Monoclinic In5GaTe4 from first principles

This crystal was derived from In3Te2 (R-3m) by replacing 16.7% of the In by Ga in an ordered pattern.

Method
Structure relaxed by r2SCAN in a DFT program. Relaxed separately: PBEsol and the machine-learned potential MACE-MPA-0.

Computing times, on virtual CPUs of a shared AMD EPYC server
Method | k-points | One run
r2SCAN | 8×5×8 | 2.6 min on 2 CPUs
PBEsol | 8×5×8 | 2.6 min on 1 CPU
MACE-MPA-0 | n/a | under 1 s on 1 CPU
One run is the wall time to compute the 10-atom cell from scratch, at fixed geometry with those k-points, plus any analysis of its bands, orbitals and charges, which differs between methods.

The density of states is a broadened average over interpolated bands, and can be 20% or more from the value at the Fermi level itself.

Structure
The crystal is monoclinic (C2/m). Its primitive cell in fractional coordinates:
a, b, c = 4.334, 7.534, 9.518 Å; α, β, γ = 97.52°, 103.16°, 90°
Ga 0 0 0
In 0.5 0.5 0
In 0.3036 0.1006 0.6072
In 0.8046 0.6032 0.6093
In 0.1954 0.3968 0.3907
In 0.6964 0.8994 0.3928
Te 0.6013 0.1972 0.2027
Te 0.1019 0.7026 0.2039
Te 0.8981 0.2974 0.7961
Te 0.3987 0.8028 0.7973

Properties
Property | Method and value
Formation energy (eV/atom) | r2SCAN gives −0.307, PBEsol gives −0.220, MACE-MPA-0 gives −0.266
Volume per atom (Å³) | r2SCAN gives 29.99, PBEsol gives 28.74, MACE-MPA-0 gives 30.89
Bulk modulus (GPa) | PBEsol gives 38, MACE-MPA-0 gives 24
Density of states within 0.4 eV of E_F (states/eV per atom) | r2SCAN gives 0.31, PBEsol gives 0.33
Shear modulus (GPa) | PBEsol gives 20, MACE-MPA-0 gives 14

It has no band gap in r2SCAN, and the states at the Fermi level are mainly Te p and In s.

Stability
At 0 K, r2SCAN finds no imaginary vibration at the zone centre. Its r2SCAN energy of mixing from In3Te2 and Ga3Te2 in the R-3m structure is +5 meV/atom.